Monoclinic ZnInCd3 from first principles

ZnInCd3 was built from ZnInGa3 (Cm) by replacing Ga by Cd.

How was it computed?
The geometry is from PBEsol (our DFT code, 420 eV cutoff) under symmetry constraints. Values from the hybrid HSE06 (our DFT code), the machine-learned potential PET-OMAD-S and r2SCAN (our DFT code) follow a separate relaxation.

Computing times, on virtual CPUs of a shared AMD EPYC server
Method | k-points | One run
PBEsol (our DFT code) | 9×9×6 | 74 s on 1 CPU
r2SCAN (our DFT code) | 9×9×6 | 79 s on 1 CPU
OFR2 (VASP) | 9×9×6 | not given
HSE06 (our DFT code) | 7×7×5 | 91 s on 4 CPUs
PET-OMAD-S | n/a | under 1 s on 1 CPU
One run is the wall time to compute the 5-atom cell from scratch, at fixed geometry with those k-points, plus any analysis of its bands, orbitals and charges, which differs between methods.

A machine-learned potential finds that this structure, once disturbed, distorts and gains at least 22 meV per atom. The relaxed crystal lies within 0.1 Å of the higher symmetry I4mm. In a test of crystals so near a higher symmetry, about one in twenty had stopped over 1 meV per atom short of its minimum. PBEsol: This metal's shear constants change too much with the k-mesh or smearing to give. HSE06 tends to make a metal's bands too wide and its moments too large, so a GGA is often nearer to measurement. The density of states is a broadened average over interpolated bands, and can be 20% or more from the value at the Fermi level itself.

Where are the atoms?
data_ZnInCd3
_symmetry_space_group_name_H-M 'Cm'
_symmetry_Int_Tables_number 8
_cell_length_a 5.786
_cell_length_b 5.781
_cell_length_c 7.194
_cell_angle_alpha 90
_cell_angle_beta 113.17
_cell_angle_gamma 90
loop_
_atom_site_label
_atom_site_fract_x
_atom_site_fract_y
_atom_site_fract_z
Zn1 0.9873 0 0.9796
Cd1 0.7848 0 0.5892
Cd2 0.3769 0.2501 0.266
In1 0.4092 0 0.8279

What is known of its stability?
At 0 K, PET-OMAD-S finds almost no stiffness against one strain. In PBEsol it is unstable against its elements.

What does the calculation predict?
Property | PBEsol | HSE06 | PET-OMAD-S | r2SCAN
Formation energy (eV/atom) | 0.103 | 0.093 | 0.090 | 0.098
Volume per atom (Å³) | 22.12 | 23.67 | 22.23 | 22.84
Density of states at E_F (states/eV per atom) | 0.37 | 0.37 | n/a | 0.36
Highest phonon at Γ (cm⁻¹) | 190 | 178 | 188 | 184

It has no band gap in PBEsol. It has none in HSE06 either.